Relaxed structures: Cu2CdHfSe4

The Cu and Hf atoms of Cu2CdHfSe4 were arranged in different patterns on the sites that they share. All patterns used one cell of 16 atoms with 6 of these sites, and the atoms and the lattice relaxed.

Cu2CdHfSe4 (Fmm2), relaxed in r2SCAN (VASP):
{"group": "Fmm2", "cell": {"a": 8.271, "b": 8.279, "c": 11.378}, "sites": [["Cd", "4a", 0, 0, 0], ["Cu", "8b", 0.25, 0.25, 0.2502], ["Hf", "4a", 0, 0, 0.5], ["Se", "8c", 0, 0.2401, 0.6368], ["Se", "8d", 0.2401, 0, 0.363]]}

Cu2CdHfSe4 (Fmm2), relaxed in PBEsol (GPAW):
{"group": "Fmm2", "cell": {"a": 8.191, "b": 8.193, "c": 11.329}, "sites": [["Cd", "4a", 0, 0, 0], ["Cu", "8b", 0.25, 0.25, 0.25], ["Hf", "4a", 0, 0, 0.5], ["Se", "8c", 0, 0.2422, 0.6379], ["Se", "8d", 0.2421, 0, 0.362]]}

Cu2CdHfSe4 (Aem2), relaxed in PBEsol (GPAW):
{"group": "Aem2", "cell": {"a": 8.038, "b": 8.235, "c": 11.507}, "sites": [["Cd", "4c", 0.2081, 0.25, 0.7482], ["Cu", "4a", 0, 0, 0.4865], ["Cu", "4c", 0.2489, 0.25, 0.248], ["Hf", "4b", 0.5, 0, 0.0083], ["Se", "4c", 0.033, 0.25, 0.3885], ["Se", "4c", 0.4959, 0.25, 0.3738], ["Se", "8d", 0.2374, 0.0167, 0.1233]]}

Cu2CdHfSe4 (Ama2), relaxed in PBEsol (GPAW):
{"group": "Ama2", "cell": {"a": 8.115, "b": 8.133, "c": 11.573}, "sites": [["Cd", "4b", 0.25, 0.216, 0.7401], ["Cu", "4a", 0, 0, 0.5102], ["Cu", "4b", 0.25, 0.3428, 0.2896], ["Hf", "4a", 0, 0, 0.9824], ["Se", "4b", 0.25, 0.0117, 0.1196], ["Se", "4b", 0.25, 0.4678, 0.1077], ["Se", "8c", 0.0094, 0.2312, 0.3752]]}

Cu2CdHfSe4 (P1), relaxed in PBEsol (GPAW):
16
Lattice="5.6929 0.0473 4.1172 5.7134 -0.0048 -4.1456 0.0306 8.0506 0.0515" pbc="T T T"
Cu 8.331 1.895 -2.165
Se 4.264 0.087 -1.996
Se 4.369 3.863 -2.017
Cu 9.15 6.042 -1.29
Se 7.222 1.831 -0.1
Se 1.475 2.126 -0.124
Cu 5.587 0.142 0.026
Se 1.626 6.09 0.014
Se 7.145 6.299 -0.023
Cd 5.985 3.978 0.323
Se 4.059 8.05 1.808
Cu 8.425 2.05 1.92
Hf 8.655 6.069 1.951
Se 4.077 3.885 2.133
Cd 5.421 0.148 3.888
Hf 5.652 4.191 4.048
